Tetragonal SrCaTi2S6 from first principles

SrCaTi2S6 was built from SrTiO3 (I4/mcm) by replacing O by S, then replacing 50% of the Sr by Ca in an ordered pattern.

How was it computed?
Structure relaxed by PBE in the program GPAW. Also run on that structure: the hybrid PBE0 (VASP) and r2SCAN+rVV10 (VASP). Relaxed separately: the machine-learned potential SevenNet-0+D3(BJ).

Computing times, on virtual CPUs of a shared server
Method | k-points | One run
PBE (GPAW) | 6×6×6 | 3.5 min on 2 CPUs
r2SCAN+rVV10 (VASP) | 6×6×6 | not given
PBE0 (VASP) | 3×3×3 | not given
SevenNet-0+D3(BJ) | n/a | under 1 s on 1 CPU
One run is the wall time to compute the 10-atom cell from scratch, at fixed geometry with those k-points, plus any analysis of its bands, orbitals and charges, which differs between methods.

A machine-learned potential finds that this structure, once disturbed, distorts and gains at least 50 meV per atom. The formation energy's elemental references include the S8 molecule.

Where are the atoms?
The crystal is tetragonal, I-42m (No. 121), with a = 6.497 Å, c = 9.888 Å. Its sites are S 8i (0.325, 0.325, 0.240), 4c (0, 1/2, 0); Ti 4d (0, 1/2, 1/4); Ca 2b (0, 0, 1/2); Sr 2a (0, 0, 0). Sr has 8 S at 3.03 to 3.25 Å; Ca has 8 S at 2.87 to 3.25 Å; Ti has 6 S at 2.40 to 2.47 Å.

What is known of its stability?
At 0 K, SevenNet-0+D3(BJ) finds it unstable, with imaginary vibration at the zone centre (down to 95i cm⁻¹).

What does the calculation predict?
Band gap (eV): PBE gives 0.10, PBE0 gives 1.36, r2SCAN+rVV10 gives 0.28
Formation energy (eV/atom): PBE gives −1.551, SevenNet-0+D3(BJ) gives −1.675
Volume per atom (Å³): PBE gives 20.87, SevenNet-0+D3(BJ) gives 19.94